Relaxed structures: InGaP2

Films of InGaP2 with (11-20) faces were cut to different thicknesses. Each has the bulk's composition, and bare surfaces. The in-plane lattice was held at the bulk's, and all atoms relaxed.

InGaP2 (R3m), relaxed in PBEsol (VASP):
{"group": "R3m", "cell": {"a": 3.974, "c": 19.986}, "sites": [["Ga", "3a", 0, 0, 0.4314], ["In", "3a", 0, 0, 0.5625], ["P", "3a", 0, 0, 0.058], ["P", "3a", 0, 0, 0.948]]}

The (11-20) surface of InGaP2 (R3m), 4.0 Å film, relaxed in PBEsol (VASP):
8
Lattice="7.046 0 0 -2.2408 6.5073 0 0 0 14.9867" pbc="T T F"
P -0.126 3.598 6.043
P 4.868 2.868 6.318
Ga 4.637 0.757 7.228
In 0.231 5.791 7.213
In 1.352 2.537 7.774
Ga 3.517 4.011 7.759
P 3.747 6.122 8.669
P 0.995 0.344 8.944

The (11-20) surface of InGaP2 (R3m), 6.0 Å film, relaxed in PBEsol (VASP):
12
Lattice="7.046 0 0 -2.2408 6.5073 0 0 0 16.9734" pbc="T T F"
P -0.067 3.365 6.197
P 4.787 3.04 6.371
In 0.271 5.753 6.734
Ga 4.594 0.83 6.966
P 0.981 0.387 8.487
In 1.161 2.997 8.487
Ga 3.757 3.578 8.487
P 3.765 6.108 8.487
Ga 4.594 0.83 10.007
In 0.271 5.753 10.24
P 4.787 3.04 10.603
P -0.067 3.365 10.777

The (11-20) surface of InGaP2 (R3m), 7.9 Å film, relaxed in PBEsol (VASP):
16
Lattice="7.046 0 0 -2.2408 6.5073 0 0 0 18.9601" pbc="T T F"
P -0.107 3.41 6.133
P 4.782 2.996 6.427
In 0.269 5.745 6.858
Ga 4.594 0.8 7.094
In 1.202 2.913 8.297
Ga 3.718 3.68 8.447
P 1.004 0.365 8.543
P 3.759 6.12 8.543
P 4.879 2.866 10.417
P -0.117 3.619 10.417
Ga 4.838 0.426 10.513
In 0.082 6.167 10.663
Ga 3.474 4.054 11.866
In 1.389 2.492 12.102
P 3.661 6.25 12.533
P 1.014 0.156 12.827
